Relaxed structures: InAs

One point defect at a time was put into strained InAs: In-on-As antisite; In vacancy. The perfect cell has 32 atoms. Its lattice was held, and the atoms relaxed.

InAs (Imm2), under +2.25% of biaxial strain in the (110) plane, relaxed in PBE:
{"group": "Imm2", "cell": {"a": 4.319, "b": 4.463, "c": 6.312}, "sites": [["As", "2b", 0, 0.5, 0.7527], ["In", "2a", 0, 0, 0.9973]]}

A neutral In-on-As antisite in InAs (Imm2), under +2.25% of biaxial strain in the (110) plane, 32-atom cell, relaxed in PBE:
{"group": "Fmm2", "cell": {"a": 17.277, "b": 17.854, "c": 12.625}, "sites": [["As", "4a", 0, 0, 0.5009], ["As", "8b", 0.25, 0.25, 0.0015], ["As", "8c", 0, 0.2483, 0.5009], ["As", "8d", 0.2499, 0, 0.5012], ["As", "16e", 0.1257, 0.1262, 0.749], ["As", "16e", 0.1262, 0.1258, 0.2533], ["In", "4a", 0, 0, 0.0044], ["In", "8c", 0, 0.124, 0.6237], ["In", "8c", 0, 0.1307, 0.1297], ["In", "8d", 0.1245, 0, 0.3737], ["In", "8d", 0.1285, 0, 0.8667], ["In", "16e", 0.1254, 0.2492, 0.8751], ["In", "16e", 0.2491, 0.1252, 0.1225]]}

A neutral In vacancy in InAs (Imm2), under +2.25% of biaxial strain in the (110) plane, 32-atom cell, relaxed in PBE:
{"group": "Fmm2", "cell": {"a": 17.277, "b": 17.854, "c": 12.625}, "sites": [["As", "8c", 0, 0.114, 0.8875], ["As", "8c", 0, 0.1253, 0.3751], ["As", "8d", 0.1078, 0, 0.1134], ["As", "8d", 0.1265, 0, 0.6281], ["As", "16e", 0.1239, 0.2488, 0.1269], ["As", "16e", 0.2495, 0.1237, 0.8761], ["In", "4a", 0, 0, 0.5], ["In", "8b", 0.25, 0.25, 0.4981], ["In", "8c", 0, 0.2457, 0.9933], ["In", "8d", 0.2432, 0, 0.0047], ["In", "16e", 0.1201, 0.1259, 0.7528], ["In", "16e", 0.1253, 0.1191, 0.2443]]}
